Relaxed structures: Zr2RhAu6

Films of Zr2RhAu6 with (010) faces were cut to different thicknesses. Each has the bulk's composition, and bare surfaces. Indices refer to the conventional cell of the ordered crystal (C2/m). The in-plane lattice was held at the bulk's, and all atoms relaxed.

The (010) surface of Zr2RhAu6 (C2/m), 3.8 Å film, relaxed in r2SCAN:
18
Lattice="12.2804 0.0645 0 -0.9976 6.8105 0 0 0 14.921" pbc="T T F"
Rh 5.641 3.438 6.141
Au 8.603 2.864 6.275
Au 2.68 4.011 6.275
Au 1.846 1.212 6.354
Au 9.437 5.663 6.354
Au 4.77 0.311 6.604
Au 6.513 6.564 6.604
Zr 11.357 1.407 6.982
Zr -0.074 5.468 6.982
Zr 6.565 2.095 7.939
Zr 4.718 4.78 7.939
Au 0.871 3.127 8.317
Au 10.411 3.748 8.317
Au 9.319 0.638 8.646
Au 3.795 2.225 8.567
Au 7.488 4.65 8.567
Au 1.964 6.237 8.646
Rh 0 0 8.78

The (010) surface of Zr2RhAu6 (C2/m), 3.8 Å film, relaxed in PBEsol:
18
Lattice="12.1669 0 0 -1.0234 6.6696 0 0 0 14.921" pbc="T T F"
Au 8.458 2.684 6.345
Rh 5.572 3.335 6.264
Au 2.685 3.986 6.345
Au 1.882 1.204 6.42
Au 9.261 5.466 6.42
Au 4.717 0.232 6.6
Au 6.426 6.437 6.6
Zr 11.278 1.365 6.862
Zr -0.135 5.305 6.862
Zr 6.46 1.97 8.058
Zr 4.683 4.7 8.058
Au 0.854 3.103 8.321
Au 10.289 3.567 8.321
Au 3.69 2.131 8.501
Au 7.454 4.539 8.501
Au 9.28 0.651 8.576
Au 1.863 6.019 8.576
Rh 0 0 8.657

The (010) surface of Zr2RhAu6 (C2/m), 5.8 Å film, relaxed in r2SCAN:
27
Lattice="12.2804 0.0645 0 -0.9976 6.8105 0 0 0 16.8419" pbc="T T F"
Au 1.774 1.171 6.338
Au 9.509 5.704 6.338
Au 8.667 2.897 6.466
Au 2.616 3.978 6.466
Au 4.848 0.462 6.577
Zr 11.246 1.587 6.623
Rh 5.641 3.438 6.603
Zr 0.037 5.288 6.623
Au 6.435 6.413 6.577
Rh 0 0 8.421
Au 9.293 0.724 8.421
Zr 6.565 1.915 8.421
Au 3.702 2.252 8.421
Au 0.781 2.927 8.421
Au 10.502 3.948 8.421
Au 7.581 4.623 8.421
Zr 4.718 4.96 8.421
Au 1.99 6.151 8.421
Zr 11.246 1.587 10.219
Rh 5.641 3.438 10.239
Zr 0.037 5.288 10.219
Au 4.848 0.462 10.264
Au 6.435 6.413 10.264
Au 8.667 2.897 10.376
Au 2.616 3.978 10.376
Au 1.774 1.171 10.504
Au 9.509 5.704 10.504

The (010) surface of Zr2RhAu6 (C2/m), 5.8 Å film, relaxed in PBEsol:
27
Lattice="12.1669 0 0 -1.0234 6.6696 0 0 0 16.8419" pbc="T T F"
Au 1.808 1.15 6.41
Au 9.335 5.52 6.41
Au 8.496 2.704 6.486
Au 2.648 3.965 6.486
Au 4.762 0.36 6.579
Zr 11.191 1.537 6.599
Rh 5.572 3.335 6.603
Zr -0.047 5.133 6.599
Au 6.382 6.31 6.579
Rh 0 0 8.421
Au 9.274 0.695 8.421
Zr 6.487 1.796 8.421
Au 3.67 2.188 8.421
Au 0.793 2.931 8.421
Au 10.351 3.739 8.421
Au 7.474 4.482 8.421
Zr 4.656 4.874 8.421
Au 1.87 5.975 8.421
Zr 11.191 1.537 10.243
Rh 5.572 3.335 10.239
Zr -0.047 5.133 10.243
Au 4.762 0.36 10.263
Au 6.382 6.31 10.263
Au 1.808 1.15 10.432
Au 8.496 2.704 10.356
Au 2.648 3.965 10.356
Au 9.335 5.52 10.432

The (010) surface of Zr2RhAu6 (C2/m), 7.7 Å film, relaxed in r2SCAN:
36
Lattice="12.2804 0.0645 0 -0.9976 6.8105 0 0 0 18.7629" pbc="T T F"
Au 1.813 1.184 6.316
Au 9.47 5.691 6.316
Au 8.694 2.791 6.492
Au 2.589 4.084 6.492
Au 4.769 0.317 6.57
Rh 5.641 3.438 6.601
Au 6.514 6.558 6.57
Zr 11.325 1.549 6.662
Zr -0.042 5.326 6.662
Zr 6.595 1.803 8.247
Zr 4.687 5.072 8.247
Au 3.756 2.265 8.353
Au 0.789 2.94 8.423
Au 10.493 3.935 8.423
Au 7.527 4.61 8.353
Rh 0 0 8.455
Au 9.416 0.735 8.486
Au 1.867 6.14 8.486
Au 4.852 0.498 10.34
Au 8.506 2.767 10.277
Rh 5.641 3.438 10.308
Au 2.777 4.108 10.277
Au 6.431 6.377 10.34
Au 1.885 1.173 10.41
Au 9.397 5.702 10.41
Zr 11.326 1.699 10.516
Zr -0.044 5.176 10.516
Zr 6.597 1.953 12.101
Zr 4.686 4.922 12.101
Rh 0 0 12.162
Au 0.873 3.121 12.193
Au 10.41 3.754 12.193
Au 9.228 0.711 12.271
Au 2.055 6.164 12.271
Au 3.829 2.253 12.447
Au 7.454 4.622 12.447

The (010) surface of Zr2RhAu6 (C2/m), 7.7 Å film, relaxed in PBEsol:
36
Lattice="12.1669 0 0 -1.0234 6.6696 0 0 0 18.7629" pbc="T T F"
Au 1.843 1.162 6.403
Au 9.301 5.507 6.403
Au 8.525 2.665 6.492
Au 2.618 4.005 6.492
Au 4.716 0.297 6.557
Zr 11.233 1.51 6.632
Rh 5.572 3.335 6.595
Zr -0.089 5.159 6.632
Au 6.427 6.372 6.557
Zr 6.515 1.713 8.272
Zr 4.629 4.956 8.272
Rh 0 0 8.411
Au 3.717 2.205 8.39
Au 0.791 2.923 8.426
Au 10.352 3.747 8.426
Au 7.427 4.465 8.39
Au 9.336 0.71 8.459
Au 1.808 5.959 8.459
Au 4.781 0.412 10.337
Au 8.403 2.624 10.304
Au 2.741 4.045 10.304
Au 6.363 6.258 10.337
Au 1.855 1.13 10.373
Rh 5.572 3.335 10.352
Au 9.288 5.54 10.373
Zr 11.224 1.622 10.491
Zr -0.08 5.048 10.491
Zr 6.506 1.825 12.131
Zr 4.638 4.845 12.131
Rh 0 0 12.168
Au 0.855 3.038 12.206
Au 10.288 3.632 12.206
Au 9.213 0.67 12.271
Au 1.93 6 12.271
Au 3.729 2.173 12.36
Au 7.415 4.497 12.36
